Relaxed structures: GaAl3O6

One point defect at a time was put into GaAl3O6: O vacancy (site 2 of 2); Al vacancy (site 1 of 3); Ga vacancy. The perfect cell has 40 atoms. Its lattice was held, and the atoms relaxed.

GaAl3O6 (R3), relaxed in r2SCAN (VASP):
{"group": "R3", "cell": {"a": 4.817, "c": 13.104}, "sites": [["Al", "3a", 0, 0, 0.3491], ["Al", "3a", 0, 0, 0.6483], ["Al", "3a", 0, 0, 0.853], ["Ga", "3a", 0, 0, 0.1423], ["O", "9b", 0.024, 0.6707, 0.9193], ["O", "9b", 0.0414, 0.3593, 0.4164]]}

A neutral O vacancy (site 2 of 2) in GaAl3O6 (R3), 40-atom cell, relaxed in r2SCAN (VASP):
39
Lattice="4.8169 2.781 -4.3678 4.8169 -2.781 4.3678 0 -5.562 -4.3678" pbc="T T T"
Ga 4.807 -2.78 -6.902
O 5.57 -4.062 -5.416
O 3.31 -2.772 -5.428
O 5.532 -1.477 -5.378
Al 2.389 -4.179 -4.591
Al 7.246 -4.172 -4.611
Al 4.825 0.071 -4.647
Al 4.82 -2.817 -4.191
O 1.735 -5.455 -3.257
O 6.54 -5.449 -3.279
O 3.855 -4.097 -3.265
O 8.657 -4.105 -3.276
O 1.633 -2.955 -3.266
O 6.427 -2.94 -3.265
O 6.171 0.025 -3.263
O 4.009 1.182 -3.252
Ga 2.784 -1.402 -2.857
Ga 4.785 -5.585 -2.491
Ga 7.216 -1.37 -2.499
Al 7.202 -4.174 -1.928
Al 2.39 -4.136 -1.905
Al 4.812 0.057 -1.847
O 5.543 -6.871 -1.053
O 5.691 -1.375 -1.068
O 7.983 -0.115 -1.053
O 3.306 -5.534 -1.047
O 5.577 -4.276 -1.045
O 3.142 -2.715 -1.025
O 7.949 -2.716 -1.033
O 0.888 -1.349 -0.998
O 3.198 -0.07 -1.009
Al 4.802 -2.79 -0.222
Al 2.397 -1.386 0.122
Al 4.826 -5.551 0.219
Al 7.195 -1.394 0.216
O 4.145 -4.08 1.112
O 6.272 -2.741 1.085
O 4.021 -1.582 1.095
Al 4.875 -2.823 2.44

A neutral Al vacancy (site 1 of 3) in GaAl3O6 (R3), 40-atom cell, spin-polarized, relaxed in r2SCAN (VASP):
{"group": "R3", "cell": {"a": 9.634, "c": 13.104}, "sites": [["Al", "3a", 0, 0, 0.1467], ["Al", "3a", 0, 0, 0.3524], ["Al", "9b", 0.0012, 0.5026, 0.6512], ["Al", "9b", 0.0014, 0.5004, 0.1444], ["Al", "9b", 0.0045, 0.4982, 0.3537], ["Ga", "3a", 0, 0, 0.8292], ["Ga", "9b", 0.0052, 0.4994, 0.8573], ["O", "9b", 0.0107, 0.6769, 0.0792], ["O", "9b", 0.0135, 0.1763, 0.0807], ["O", "9b", 0.0169, 0.3391, 0.5875], ["O", "9b", 0.0247, 0.8199, 0.5817], ["O", "9b", 0.1533, 0.1441, 0.2509], ["O", "9b", 0.1587, 0.6811, 0.5827], ["O", "9b", 0.1664, 0.4988, 0.4201], ["O", "9b", 0.1689, 0.4897, 0.0842]]}

A neutral Ga vacancy in GaAl3O6 (R3), 40-atom cell, spin-polarized, relaxed in r2SCAN (VASP):
{"group": "R3", "cell": {"a": 9.634, "c": 13.104}, "sites": [["Al", "3a", 0, 0, 0.1459], ["Al", "3a", 0, 0, 0.3524], ["Al", "3a", 0, 0, 0.6713], ["Al", "9b", 0, 0.4984, 0.354], ["Al", "9b", 0.1663, 0.3416, 0.4784], ["Al", "9b", 0.1668, 0.3377, 0.9852], ["Ga", "9b", 0.1668, 0.831, 0.1912], ["O", "9b", 0.0122, 0.6758, 0.0821], ["O", "9b", 0.014, 0.1751, 0.077], ["O", "9b", 0.0195, 0.3435, 0.5809], ["O", "9b", 0.0225, 0.8401, 0.5839], ["O", "9b", 0.1415, 0.6825, 0.5844], ["O", "9b", 0.1522, 0.1457, 0.2496], ["O", "9b", 0.1631, 0.0011, 0.743], ["O", "9b", 0.165, 0.4882, 0.0809]]}
